Relaxed structures: CsRbCd2Sb2

In CsRbCd2Sb2, a fraction x of the Sb atoms was replaced by As. Every composition used one cell of 12 atoms with 4 of these sites, and the atoms and the lattice relaxed.

CsRbCd2Sb2 (P4mm), relaxed in PBEsol (our DFT code):
{"group": "P4mm", "cell": {"a": 4.863, "c": 8.729}, "sites": [["Cd", "2c", 0, 0.5, 0.6534], ["Cs", "1a", 0, 0, 0.0031], ["Rb", "1b", 0.5, 0.5, 0.3208], ["Sb", "1a", 0, 0, 0.46], ["Sb", "1b", 0.5, 0.5, 0.8448]]}

CsRbCd2Sb2 (P4mm), relaxed in mBEEF (VASP):
{"group": "P4mm", "cell": {"a": 4.949, "c": 8.941}, "sites": [["Cd", "2c", 0, 0.5, 0.6527], ["Cs", "1b", 0.5, 0.5, 0.0046], ["Rb", "1a", 0, 0, 0.3232], ["Sb", "1a", 0, 0, 0.8366], ["Sb", "1b", 0.5, 0.5, 0.4659]]}

CsRbCd2Sb2 (P4mm), relaxed in r2SCAN+SOC (our DFT code):
{"group": "P4mm", "cell": {"a": 4.943, "c": 8.855}, "sites": [["Cd", "2c", 0, 0.5, 0.653], ["Cs", "1a", 0, 0, 0.0048], ["Rb", "1b", 0.5, 0.5, 0.3216], ["Sb", "1a", 0, 0, 0.4621], ["Sb", "1b", 0.5, 0.5, 0.8411]]}

CsRbCd2Sb2 (P4mm), relaxed in HSE06 (our DFT code):
{"group": "P4mm", "cell": {"a": 4.926, "c": 8.946}, "sites": [["Cd", "2c", 0, 0.5, 0.653], ["Cs", "1a", 0, 0, 0.0051], ["Rb", "1b", 0.5, 0.5, 0.3215], ["Sb", "1a", 0, 0, 0.4624], ["Sb", "1b", 0.5, 0.5, 0.8407]]}

Cs2Rb2Cd4Sb3As (I4mm), relaxed in PBEsol (our DFT code):
{"group": "I4mm", "cell": {"a": 6.794, "c": 17.308}, "sites": [["As", "2a", 0, 0, 0.2333], ["Cd", "8c", 0.2428, 0.2428, 0.3247], ["Cs", "2a", 0, 0, 0.0044], ["Cs", "2a", 0, 0, 0.5034], ["Rb", "4b", 0, 0.5, 0.1608], ["Sb", "2a", 0, 0, 0.7296], ["Sb", "4b", 0, 0.5, 0.4222]]}

Cs2Rb2Cd4Sb3As (I4mm), relaxed in HSE06 (our DFT code):
{"group": "I4mm", "cell": {"a": 6.876, "c": 17.766}, "sites": [["As", "2a", 0, 0, 0.2353], ["Cd", "8c", 0.2433, 0.2433, 0.3246], ["Cs", "2a", 0, 0, 0.0051], ["Cs", "2a", 0, 0, 0.5041], ["Rb", "4b", 0, 0.5, 0.1613], ["Sb", "2a", 0, 0, 0.7301], ["Sb", "4b", 0, 0.5, 0.4201]]}

CsRbCd2SbAs (Imm2), relaxed in PBEsol (our DFT code):
{"group": "Imm2", "cell": {"a": 6.691, "b": 6.712, "c": 17.238}, "sites": [["As", "2a", 0, 0, 0.2339], ["As", "2b", 0, 0.5, 0.9186], ["Cd", "8e", 0.2494, 0.2632, 0.8266], ["Cs", "2a", 0, 0, 0.0031], ["Cs", "2a", 0, 0, 0.5022], ["Rb", "2b", 0, 0.5, 0.1621], ["Rb", "2b", 0, 0.5, 0.6579], ["Sb", "2a", 0, 0, 0.7294], ["Sb", "2b", 0, 0.5, 0.422]]}

CsRbCd2SbAs (Imm2), relaxed in mBEEF (VASP):
{"group": "Imm2", "cell": {"a": 6.804, "b": 6.819, "c": 17.707}, "sites": [["As", "2a", 0, 0, 0.2361], ["As", "2b", 0, 0.5, 0.9149], ["Cd", "8e", 0.2493, 0.2623, 0.8262], ["Cs", "2a", 0, 0, 0.0037], ["Cs", "2a", 0, 0, 0.5028], ["Rb", "2b", 0, 0.5, 0.1636], ["Rb", "2b", 0, 0.5, 0.6591], ["Sb", "2a", 0, 0, 0.732], ["Sb", "2b", 0, 0.5, 0.4184]]}

CsRbCd2SbAs (Imm2), relaxed in r2SCAN+SOC (our DFT code):
{"group": "Imm2", "cell": {"a": 6.782, "b": 6.804, "c": 17.508}, "sites": [["As", "2a", 0, 0, 0.2351], ["As", "2b", 0, 0.5, 0.9165], ["Cd", "8e", 0.2494, 0.263, 0.8264], ["Cs", "2a", 0, 0, 0.0049], ["Cs", "2a", 0, 0, 0.5031], ["Rb", "2b", 0, 0.5, 0.1619], ["Rb", "2b", 0, 0.5, 0.658], ["Sb", "2a", 0, 0, 0.73], ["Sb", "2b", 0, 0.5, 0.4207]]}

Cs2Rb2Cd4SbAs3 (I4mm), relaxed in PBEsol (our DFT code):
{"group": "I4mm", "cell": {"a": 6.591, "c": 17.107}, "sites": [["As", "2a", 0, 0, 0.4185], ["As", "4b", 0, 0.5, 0.2319], ["Cd", "8c", 0.2437, 0.2437, 0.3245], ["Cs", "4b", 0, 0.5, 0.006], ["Rb", "2a", 0, 0, 0.1585], ["Rb", "2a", 0, 0, 0.6624], ["Sb", "2a", 0, 0, 0.9223]]}

Cs2Rb2Cd4SbAs3 (I4mm), relaxed in HSE06 (our DFT code):
{"group": "I4mm", "cell": {"a": 6.689, "c": 17.477}, "sites": [["As", "2a", 0, 0, 0.4155], ["As", "4b", 0, 0.5, 0.2335], ["Cd", "8c", 0.2441, 0.2441, 0.3244], ["Cs", "4b", 0, 0.5, 0.0059], ["Rb", "2a", 0, 0, 0.1594], ["Rb", "2a", 0, 0, 0.6635], ["Sb", "2a", 0, 0, 0.9207]]}

CsRbCd2As2 (P4mm), relaxed in PBEsol (our DFT code):
{"group": "P4mm", "cell": {"a": 4.585, "c": 8.493}, "sites": [["As", "1a", 0, 0, 0.8396], ["As", "1b", 0.5, 0.5, 0.4641], ["Cd", "2c", 0, 0.5, 0.6531], ["Cs", "1b", 0.5, 0.5, 0.0086], ["Rb", "1a", 0, 0, 0.317]]}

CsRbCd2As2 (P4mm), relaxed in mBEEF (VASP):
{"group": "P4mm", "cell": {"a": 4.664, "c": 8.714}, "sites": [["As", "1a", 0, 0, 0.4684], ["As", "1b", 0.5, 0.5, 0.8328], ["Cd", "2c", 0, 0.5, 0.6525], ["Cs", "1a", 0, 0, 0.009], ["Rb", "1b", 0.5, 0.5, 0.3204]]}

CsRbCd2As2 (P4mm), relaxed in r2SCAN+SOC (our DFT code):
{"group": "P4mm", "cell": {"a": 4.653, "c": 8.58}, "sites": [["As", "1a", 0, 0, 0.8362], ["As", "1b", 0.5, 0.5, 0.4661], ["Cd", "2c", 0, 0.5, 0.6528], ["Cs", "1b", 0.5, 0.5, 0.0109], ["Rb", "1a", 0, 0, 0.3168]]}

CsRbCd2As2 (P4mm), relaxed in HSE06 (our DFT code):
{"group": "P4mm", "cell": {"a": 4.657, "c": 8.666}, "sites": [["As", "1a", 0, 0, 0.4676], ["As", "1b", 0.5, 0.5, 0.8347], ["Cd", "2c", 0, 0.5, 0.6528], ["Cs", "1a", 0, 0, 0.008], ["Rb", "1b", 0.5, 0.5, 0.3197]]}
